Relaxed structures: Mg3Zn3S2Te4

One point defect at a time was put into Mg3Zn3S2Te4: S vacancy (next to 1 Mg and 3 Zn); Te-on-Zn antisite (site 2 of 3). The perfect cell has 36 atoms. Its lattice was held, and the atoms relaxed.

Mg3Zn3S2Te4 (Cm), relaxed in HSE06:
{"group": "Cm", "cell": {"a": 18.542, "b": 4.276, "c": 8.609, "beta": 103.62}, "sites": [["Mg", "2a", 0.0031, 0.5, 0.7495], ["Mg", "2a", 0.1828, 0, 0.561], ["Mg", "2a", 0.4798, 0, 0.2454], ["S", "2a", 0.2593, 0, 0.3616], ["S", "2a", 0.4078, 0.5, 0.2109], ["Te", "2a", 0.0852, 0.5, 0.0603], ["Te", "2a", 0.0874, 0.5, 0.5291], ["Te", "2a", 0.2518, 0, 0.8898], ["Te", "2a", 0.4064, 0.5, 0.6991], ["Zn", "2a", 0.1724, 0, 0.11], ["Zn", "2a", 0.3277, 0.5, 0.3919], ["Zn", "2a", 0.3363, 0.5, 0.9415]]}

Mg3Zn3S2Te4 (Cm), relaxed in PBEsol:
{"group": "Cm", "cell": {"a": 18.391, "b": 4.238, "c": 8.546, "beta": 103.75}, "sites": [["Mg", "2a", 0.003, 0.5, 0.7503], ["Mg", "2a", 0.1842, 0, 0.56], ["Mg", "2a", 0.4792, 0, 0.2449], ["S", "2a", 0.2607, 0, 0.3593], ["S", "2a", 0.4066, 0.5, 0.2101], ["Te", "2a", 0.0864, 0.5, 0.0626], ["Te", "2a", 0.0877, 0.5, 0.5293], ["Te", "2a", 0.2515, 0, 0.891], ["Te", "2a", 0.4045, 0.5, 0.6989], ["Zn", "2a", 0.1729, 0, 0.1106], ["Zn", "2a", 0.3276, 0.5, 0.391], ["Zn", "2a", 0.3356, 0.5, 0.942]]}

A neutral S vacancy (next to 1 Mg and 3 Zn) in Mg3Zn3S2Te4 (Cm), 36-atom cell, relaxed in HSE06:
35
Lattice="1.9892 -4.2759 -8.3764 7.2818 -2.138 8.3344 -9.2711 -6.4139 0.0421" pbc="T T T"
Mg 1.402 -6.297 -6.388
Te 3.208 -4.298 -5.722
Mg -2.241 -8.499 -4.662
Te -0.528 -6.36 -4.456
Zn -5.292 -6.542 -3.211
Zn 4.35 -4.452 -3.093
S -3.999 -8.539 -2.931
Mg 0.927 -6.392 -2.095
Mg 0.818 -2.194 -2.057
S 2.106 -8.627 -1.781
S 2.219 -4.282 -1.79
S -7.157 -6.463 -1.704
Zn 6.006 -6.01 -1.508
Zn -2.925 -4.17 -0.874
Zn -2.917 -8.471 -0.811
Te -1.585 -1.911 -0.613
Te -1.395 -6.324 -0.504
Te -1.482 -10.661 -0.403
Zn 2.954 -8.575 0.486
Zn 2.958 -4.285 0.469
Zn -6.383 -6.438 0.564
Te 4.426 -6.421 0.748
Te -4.88 -8.539 1.042
Te -4.869 -4.3 0.95
Mg -0.534 -6.429 2.094
Mg -0.541 -10.736 2.193
Te 1.154 -8.57 2.531
Te 1.117 -4.222 2.502
Mg 5.015 -6.396 3.53
Mg -4.365 -8.388 3.856
Te 6.614 -4.191 3.913
Te -2.519 -6.366 3.981
Zn 1.645 -4.941 4.962
S 3.242 -6.57 5.306
Mg -1.206 -6.488 6.411

A neutral S vacancy (next to 1 Mg and 3 Zn) in Mg3Zn3S2Te4 (Cm), 36-atom cell, relaxed in PBEsol:
35
Lattice="1.9836 -4.238 -8.3122 7.2118 -2.1192 8.2588 -9.1952 -6.357 0.0534" pbc="T T T"
Mg 1.405 -6.221 -6.362
Te 3.24 -4.256 -5.66
Mg -2.235 -8.424 -4.612
Te -0.513 -6.298 -4.427
Zn -5.243 -6.498 -3.168
Zn 4.345 -4.422 -3.045
S -3.979 -8.476 -2.868
Mg 0.948 -6.339 -2.081
Mg 0.811 -2.186 -2.067
S 2.113 -8.558 -1.772
S 2.243 -4.242 -1.787
S -7.082 -6.42 -1.68
Zn 5.947 -5.953 -1.508
Zn -2.908 -4.124 -0.876
Zn -2.898 -8.383 -0.781
Te -1.61 -1.862 -0.643
Te -1.387 -6.253 -0.515
Te -1.49 -10.566 -0.402
Zn 2.944 -8.512 0.464
Zn 2.954 -4.24 0.456
Zn -6.317 -6.395 0.556
Te 4.398 -6.371 0.702
Te -4.821 -4.274 0.933
Te -4.828 -8.465 1.059
Mg -0.531 -6.373 2.084
Mg -0.541 -10.645 2.19
Te 1.182 -8.498 2.509
Te 1.14 -4.173 2.477
Mg 4.953 -6.33 3.486
Te -2.526 -6.332 3.949
Te 6.515 -4.11 3.856
Mg 4.725 -1.926 3.87
Zn 1.626 -4.92 4.915
S 3.199 -6.538 5.273
Mg -1.2 -6.44 6.359

A neutral S vacancy (next to 1 Mg and 3 Zn) in Mg3Zn3S2Te4 (Cm), 36-atom cell, relaxed in r2SCAN:
35
Lattice="1.9902 -4.2671 -8.363 7.2506 -2.1335 8.3127 -9.2408 -6.4006 0.0502" pbc="T T T"
Mg 1.411 -6.283 -6.382
Te 3.221 -4.288 -5.706
Mg -2.241 -8.481 -4.652
Te -0.522 -6.349 -4.453
Zn -5.271 -6.534 -3.192
Zn 4.356 -4.457 -3.064
S -3.992 -8.524 -2.91
Mg 0.932 -6.38 -2.092
Mg 0.815 -2.19 -2.057
S 2.113 -8.61 -1.781
S 2.223 -4.27 -1.79
S -7.126 -6.451 -1.694
Zn 5.959 -5.971 -1.524
Zn -2.918 -4.16 -0.871
Zn -2.911 -8.447 -0.805
Te -1.595 -1.902 -0.617
Te -1.394 -6.307 -0.502
Te -1.486 -10.635 -0.405
Zn 2.951 -8.56 0.477
Zn 2.954 -4.272 0.46
Zn -6.361 -6.427 0.565
Te 4.406 -6.407 0.729
Te -4.856 -4.294 0.941
Te -4.866 -8.52 1.035
Mg -0.526 -6.413 2.095
Mg -0.537 -10.714 2.189
Te 1.166 -8.552 2.528
Te 1.134 -4.21 2.509
Mg 4.985 -6.386 3.516
Mg -4.38 -8.371 3.865
Te 6.581 -4.18 3.891
Te -2.521 -6.357 3.97
Zn 1.639 -4.944 4.96
S 3.223 -6.568 5.304
Mg -1.205 -6.474 6.398

A neutral Te-on-Zn antisite (site 2 of 3) in Mg3Zn3S2Te4 (Cm), 36-atom cell, relaxed in HSE06:
36
Lattice="1.9892 -4.2759 -8.3764 7.2818 -2.138 8.3344 -9.2711 -6.4139 0.0421" pbc="T T T"
Mg 1.412 -6.391 -6.078
Te 3.093 -4.249 -5.911
Mg -2.284 -8.547 -4.678
Te -0.647 -6.385 -4.34
Zn 3.918 -4.273 -3.357
Zn -5.329 -6.406 -3.253
S -4.124 -8.56 -3.037
Mg 0.948 -2.183 -2.075
Mg 0.854 -6.409 -2.029
S 2.165 -4.313 -1.766
S 2.147 -8.509 -1.745
S -7.154 -6.42 -1.724
Te 6.978 -6.404 -1.505
Zn -3.084 -8.495 -0.938
Zn -3.082 -4.313 -0.853
Te -1.503 -6.413 -0.489
Te -1.231 -10.407 -0.409
Te -1.241 -2.384 -0.361
Zn 2.906 -8.467 0.539
Zn -6.352 -6.424 0.513
Zn 2.925 -4.362 0.522
Te -4.919 -8.579 0.924
Te 4.372 -6.421 1.034
Te -4.954 -4.255 0.983
Mg -0.606 -6.433 2.104
Mg -0.598 -10.696 2.248
Te 1.053 -4.298 2.488
Te 1.078 -8.559 2.556
Mg -4.197 -8.564 3.644
Mg 4.863 -6.425 3.694
Te -2.565 -6.389 3.974
Te 6.661 -4.349 3.985
S 3.02 -2.144 4.923
Zn 1.898 -4.285 5.026
S 3.112 -6.4 5.403
Mg -1.024 -6.374 6.272

A neutral Te-on-Zn antisite (site 2 of 3) in Mg3Zn3S2Te4 (Cm), 36-atom cell, relaxed in PBEsol:
36
Lattice="1.9836 -4.238 -8.3122 7.2118 -2.1192 8.2588 -9.1952 -6.357 0.0534" pbc="T T T"
Mg 1.399 -6.341 -6.024
Te 3.105 -4.219 -5.863
Mg -2.292 -8.471 -4.633
Te -0.659 -6.32 -4.298
S 4.962 -6.359 -3.415
Zn 3.889 -4.224 -3.325
Zn -5.293 -6.353 -3.21
S -4.122 -8.479 -2.991
Mg 0.939 -2.171 -2.054
Mg 0.852 -6.349 -2.007
S 2.154 -8.426 -1.727
S -7.087 -6.371 -1.693
S 2.174 -4.277 -1.744
Te 6.933 -6.335 -1.524
Zn -3.075 -8.408 -0.93
Zn -3.075 -4.274 -0.843
Te -1.513 -6.347 -0.498
Te -1.22 -10.245 -0.415
Te -1.245 -2.411 -0.358
Zn 2.893 -8.386 0.526
Zn -6.294 -6.376 0.512
Zn 2.93 -4.332 0.506
Te -4.875 -8.505 0.923
Te 4.388 -6.372 0.971
Te -4.926 -4.22 0.972
Mg -0.589 -6.372 2.077
Mg -0.603 -10.606 2.226
Te 1.101 -8.487 2.532
Te 1.094 -4.256 2.466
Mg -4.155 -8.487 3.633
Mg 4.755 -6.376 3.645
Te -2.54 -6.316 3.939
Te 6.586 -4.342 3.945
Zn 1.878 -4.253 4.996
S 3.039 -6.349 5.377
Mg -1.01 -6.317 6.227

A neutral Te-on-Zn antisite (site 2 of 3) in Mg3Zn3S2Te4 (Cm), 36-atom cell, relaxed in r2SCAN:
36
Lattice="1.9902 -4.2671 -8.363 7.2506 -2.1335 8.3127 -9.2408 -6.4006 0.0502" pbc="T T T"
Mg 1.413 -6.383 -6.07
Te 3.099 -4.244 -5.901
Mg -2.288 -8.529 -4.668
Te -0.644 -6.375 -4.333
S 4.983 -6.405 -3.448
Zn 3.907 -4.257 -3.35
Zn -5.311 -6.393 -3.232
S -4.119 -8.541 -3.017
Mg 0.945 -2.182 -2.072
Mg 0.855 -6.395 -2.023
S 2.171 -4.305 -1.763
S 2.153 -8.489 -1.743
S -7.127 -6.408 -1.712
Te 6.957 -6.387 -1.515
Zn -3.084 -8.47 -0.931
Zn -3.082 -4.309 -0.847
Te -1.51 -6.397 -0.488
Te -1.229 -10.347 -0.41
Te -1.243 -2.411 -0.359
Zn 2.899 -8.449 0.532
Zn -6.33 -6.413 0.514
Zn 2.923 -4.353 0.514
Te -4.907 -8.56 0.925
Te 4.357 -6.409 1.018
Te -4.947 -4.248 0.977
Mg -0.594 -6.42 2.097
Mg -0.591 -10.672 2.237
Te 1.068 -4.289 2.488
Te 1.09 -8.541 2.557
Mg -4.185 -8.545 3.649
Mg 4.835 -6.414 3.682
Te -2.557 -6.368 3.957
Te 6.638 -4.347 3.961
Zn 1.89 -4.283 5.022
S 3.089 -6.389 5.399
Mg -1.025 -6.358 6.261
